Crystal record: V2InGe (P4/mmm)

This crystal was derived from Ti2InGa (P4/mmm) by replacing Ga by Ge, then replacing Ti by V.

The geometry is from PBEsol (VASP, 500 eV cutoff) under symmetry constraints. Values from the machine-learned potential PET-OMat-S and r2SCAN (VASP) follow a separate relaxation.

Computing times, on virtual CPUs of a shared AMD EPYC server
Method | k-points | One run
PBEsol (VASP) | 13×13×5 | not given
r2SCAN (VASP) | 13×13×5 | not given
RPA@PBEsol (VASP) | n/a | not given
PET-OMat-S | n/a | under 1 s on 1 CPU
PBEsol+DMFT (w2dynamics) | 16×16×10 | 11 min on 8 CPUs
One run is the wall time to compute the 4-atom cell from scratch, at fixed geometry with those k-points, plus any analysis of its bands, orbitals and charges, which differs between methods. The RPA's time for a cell covers about twenty starts of its program, on the primitive cell and several k-meshes, which count as one run. DMFT's k-points and times are for primitive cells, which can have fewer atoms, and one run covers its bands and all the iterations of its loop.

The cell's proportions changed by 49% as it relaxed. Bulk V2InGe was computed without spin, since parallel spins gain little or nothing in it. At its relaxed geometry under PBEsol, an antiparallel start keeps its moments and ends about 10 meV per magnetic atom lower, which may be the k-mesh's error, so whether it is magnetic is left open. Optical values are for the mean permittivity over polarisations, from direct transitions, broadened by 0.1 eV or more, and lack excitons, local fields and phonons. They have a k-mesh of their own (28×28×10), which can leave them a few per cent off. Free electrons have Gaussian fillings of 0.2 eV here, and an assumed damping of 0.1 eV. In tests on known metals, the reflectance of orange or red light was typically 5 points off, but up to 30 in coloured ones such as copper and gold. In tests on known crystals, the index and extinction at 193 nm were typically 0.1 off, and at times 0.6. The Fermi velocity is from interpolated bands, which at times puts it 10 to 20% too low. The density of states is a broadened average over interpolated bands, and can be 20% or more from the value at the Fermi level itself.

data_V2InGe
_symmetry_space_group_name_H-M 'P4/mmm'
_symmetry_Int_Tables_number 123
_cell_length_a 3.249
_cell_length_b 3.249
_cell_length_c 5.938
_cell_angle_alpha 90
_cell_angle_beta 90
_cell_angle_gamma 90
loop_
_atom_site_label
_atom_site_fract_x
_atom_site_fract_y
_atom_site_fract_z
V1 0 0 0.3067
Ge1 0.5 0.5 0.5
In1 0.5 0.5 0

Formation energy (eV/atom): PBEsol gives 0.027, PET-OMat-S gives 0.072, r2SCAN gives 0.063
Volume per atom (Å³): PBEsol gives 15.67, PET-OMat-S gives 16.25, r2SCAN gives 16.01
Reflectance at 589 nm (%): PBEsol gives 58.2, r2SCAN gives 58.5
Refractive index at 589 nm: PBEsol gives 3.18, r2SCAN gives 3.23
Extinction coefficient at 193 nm: PBEsol gives 2.83, r2SCAN gives 2.87
Bulk modulus (GPa): PET-OMat-S gives 98
Density of states at E_F (states/eV per atom): PBEsol gives 0.75, r2SCAN gives 0.71
Mean Fermi velocity (10⁵ m/s): PBEsol gives 3.7, r2SCAN gives 3.9

It has no band gap in PBEsol, and the states at the Fermi level are mainly V d. Dynamical mean-field theory (PBEsol+DMFT in w2dynamics; U = 4.9 eV and J = 0.64 eV on V d) describes the paramagnet at 600 K. Such results depend on U and J. The paramagnet is a Fermi liquid. It has a mass enhancement of 1.4 and no large unscreened d moment.

At 0 K, PET-OMat-S finds no imaginary vibration in a supercell of 16 atoms. In PBEsol it is unstable against its elements. The RPA's numerical error is about 5 meV per atom in a crystal with a clear gap and 15 in one without (40 in a magnetic metal), or at times three times that, so it doesn't resolve smaller differences. In RPA@PBEsol (VASP), at the PBEsol geometry and so with some strain energy, this crystal's formation energy from the elements is 0.027 eV/atom.